Crystal record: TiFe2 (C2/m)

This crystal was built from MnFe2 (Immm; itself made from Fe by substitution) by replacing Mn by Ti.

How was it computed?
The geometry is from PBEsol (VASP, 500 eV cutoff) under symmetry constraints. Values from the machine-learned potential PET-OMat-S follow a separate relaxation.

Computing times, on virtual CPUs of a shared server
Method | k-points | One run
PBEsol (VASP) | 12×12×9 | 3.1 min on 12 CPUs
PET-OMat-S | n/a | under 1 s on 1 CPU
One run is the wall time to compute the 6-atom cell from scratch, at fixed geometry with those k-points, plus any analysis of its bands, orbitals and charges, which differs between methods.

The cell's proportions changed by 38% as it relaxed. The relaxed crystal lies within 0.1 Å of the higher symmetry I4/mmm. In a test of crystals so near a higher symmetry, about one in twenty had stopped over 1 meV per atom short of its minimum. The density of states is a broadened average over interpolated bands, and can be 20% or more from the value at the Fermi level itself. Bulk TiFe2 was computed with one antiparallel order, which can lower its symmetry. At its relaxed geometry under PBEsol, the parallel order ends about 195 meV per magnetic atom lower, so the moment, gap and stability given are not the ground state's.

Where are the atoms?
The crystal is monoclinic (C2/m). Its 6-atom cell in fractional coordinates:
a, b, c = 2.946, 4.735, 5.72 Å; α, β, γ = 107.36°, 90°, 108.12°
Ti 0 0 0
Ti 0 0 0.5
Fe 0.3285 0.6571 0.1648
Fe 0.6715 0.3429 0.3352
Fe 0.3285 0.6571 0.6648
Fe 0.6715 0.3429 0.8352

What does the calculation predict?
Formation energy (eV/atom): PBEsol gives −0.066, PET-OMat-S gives −0.196
Volume per atom (Å³): PBEsol gives 12.00, PET-OMat-S gives 12.88
Bulk modulus (GPa): PET-OMat-S gives 143
Density of states within 0.4 eV of E_F (states/eV per atom): PBEsol gives 1.53

It has no band gap in PBEsol, and the states at the Fermi level are mainly Fe d.

What has been measured?
A sample of this composition has been made, with a cell that fits P63/mmc (Reiß, 2000).

What is known of its stability?
At 0 K, PET-OMat-S finds no imaginary vibration in a supercell of 24 atoms.